Relaxed structures: CoFe

In CoFe, every Co atom was replaced by Mn, Ni, Pd or Pt. Each began in the structure of CoFe, and the atoms and the lattice relaxed within its symmetry.

MnFe (Pm-3m), spin-polarized, relaxed in LDA:
{"group": "Pm-3m", "cell": {"a": 2.741}, "sites": [["Fe", "1a", 0, 0, 0], ["Mn", "1b", 0.5, 0.5, 0.5]]}

NiFe (Pm-3m), spin-polarized, unstable to distortion according to a learned potential, relaxed in LDA:
{"group": "Pm-3m", "cell": {"a": 2.768}, "sites": [["Fe", "1a", 0, 0, 0], ["Ni", "1b", 0.5, 0.5, 0.5]]}

PdFe (Pm-3m), spin-polarized, not the ground state, unstable to distortion according to a learned potential, relaxed in LDA:
{"group": "Pm-3m", "cell": {"a": 2.964}, "sites": [["Fe", "1a", 0, 0, 0], ["Pd", "1b", 0.5, 0.5, 0.5]]}

PtFe (Pm-3m), spin-polarized, not the ground state, unstable to distortion according to a learned potential, relaxed in LDA:
{"group": "Pm-3m", "cell": {"a": 2.981}, "sites": [["Fe", "1a", 0, 0, 0], ["Pt", "1b", 0.5, 0.5, 0.5]]}

PdFe (Pm-3m), held on the lattice of CoFe, spin-polarized, relaxed in LDA:
{"group": "Pm-3m", "cell": {"a": 2.764}, "sites": [["Fe", "1a", 0, 0, 0], ["Pd", "1b", 0.5, 0.5, 0.5]]}
